Relaxed structures: HfSnO4

In HfSnO4, every Sn atom was replaced by Ti or Ge. Each began in the structure of HfSnO4, and the atoms and the lattice relaxed within its symmetry.

HfTiO4 (P-4m2), held on the lattice of HfSnO4, relaxed in PBE (VASP):
{"group": "P-4m2", "cell": {"a": 3.594, "c": 5.404}, "sites": [["Hf", "1c", 0.5, 0.5, 0.5], ["O", "2g", 0, 0.5, 0.3275], ["O", "2g", 0, 0.5, 0.8454], ["Ti", "1a", 0, 0, 0]]}
